Relaxed structures: CrPt5

In CrPt5, a fraction x of the Cr atoms was replaced by W. Every composition used one cell of 12 atoms with 2 of these sites, and the atoms and the lattice relaxed.

CrPt5 (P4/mmm), spin-polarized, relaxed in HSE06:
{"group": "P4/mmm", "cell": {"a": 2.778, "c": 11.69}, "sites": [["Cr", "1a", 0, 0, 0], ["Pt", "1d", 0.5, 0.5, 0.5], ["Pt", "2g", 0, 0, 0.3327], ["Pt", "2h", 0.5, 0.5, 0.1569]]}

CrWPt10 (I4/mmm), spin-polarized, relaxed in PBEsol:
{"group": "I4/mmm", "cell": {"a": 3.857, "c": 23.798}, "sites": [["Cr", "2b", 0, 0, 0.5], ["Pt", "4d", 0, 0.5, 0.25], ["Pt", "4e", 0, 0, 0.1658], ["Pt", "4e", 0, 0, 0.3349], ["Pt", "8g", 0, 0.5, 0.0776], ["W", "2a", 0, 0, 0]]}

CrWPt10 (I4/mmm), spin-polarized, relaxed in HSE06 (doubtful):
{"group": "I4/mmm", "cell": {"a": 3.902, "c": 23.712}, "sites": [["Cr", "2b", 0, 0, 0.5], ["Pt", "4d", 0, 0.5, 0.25], ["Pt", "4e", 0, 0, 0.1672], ["Pt", "4e", 0, 0, 0.3339], ["Pt", "8g", 0, 0.5, 0.0781], ["W", "2a", 0, 0, 0]]}

WPt5 (P4/mmm), relaxed in HSE06:
{"group": "P4/mmm", "cell": {"a": 2.751, "c": 12.035}, "sites": [["Pt", "1d", 0.5, 0.5, 0.5], ["Pt", "2g", 0, 0, 0.3325], ["Pt", "2h", 0.5, 0.5, 0.1578], ["W", "1a", 0, 0, 0]]}
